Crystal record: PbFe2SnO6 (P4/mmm)

PbFe2SnO6 was modelled from PbTi2SnO6 (P4/mmm; itself made from PbTiO3 by substitution) by replacing Ti by Fe.

How was it computed?
The geometry is from PBEsol (420 eV cutoff) under symmetry constraints. Values from the machine-learned potential PET-OMat-S follow a separate relaxation.

Computing times, on virtual CPUs of a shared Intel Xeon (Granite Rapids) server
Method | k-points | One run
PBEsol | 8×8×4 | 95 s on 1 CPU
PET-OMat-S | n/a | under 1 s on 1 CPU
One run is the wall time to compute the 10-atom cell from scratch, at fixed geometry with those k-points, plus any analysis of its bands, orbitals and charges, which differs between methods.

A machine-learned potential finds that this structure, once disturbed, distorts and gains at least 287 meV per atom. PBEsol often misses the gap of magnetic compounds like this one. Bulk PbFe2SnO6 was computed with parallel spins. At its relaxed geometry under PBEsol, the lower of two antiparallel starts ends about 50 meV per magnetic atom higher, and no other order was tried.

What does the calculation predict?
Property | PBEsol | PET-OMat-S
Formation energy (eV/atom) | −1.175 | n/a
Spin moment per atom (μB) | 0.64 | n/a
Volume per atom (Å³) | 10.94 | 11.97
Bulk modulus (GPa) | n/a | 141

It has no band gap in PBEsol, and the states at the Fermi level are mainly Fe d and O p.

What is known of its stability?
At 0 K, PET-OMat-S finds it unstable, with imaginary vibration at the zone centre (down to 151i cm⁻¹).

Where are the atoms?
data_PbFe2SnO6
_symmetry_space_group_name_H-M 'P4/mmm'
_symmetry_Int_Tables_number 123
_cell_length_a 3.798
_cell_length_b 3.798
_cell_length_c 7.588
_cell_angle_alpha 90
_cell_angle_beta 90
_cell_angle_gamma 90
loop_
_atom_site_label
_atom_site_fract_x
_atom_site_fract_y
_atom_site_fract_z
O1 0.5 0.5 0
O2 0 0.5 0.2601
O3 0.5 0.5 0.5
Fe1 0.5 0.5 0.2525
Sn1 0 0 0.5
Pb1 0 0 0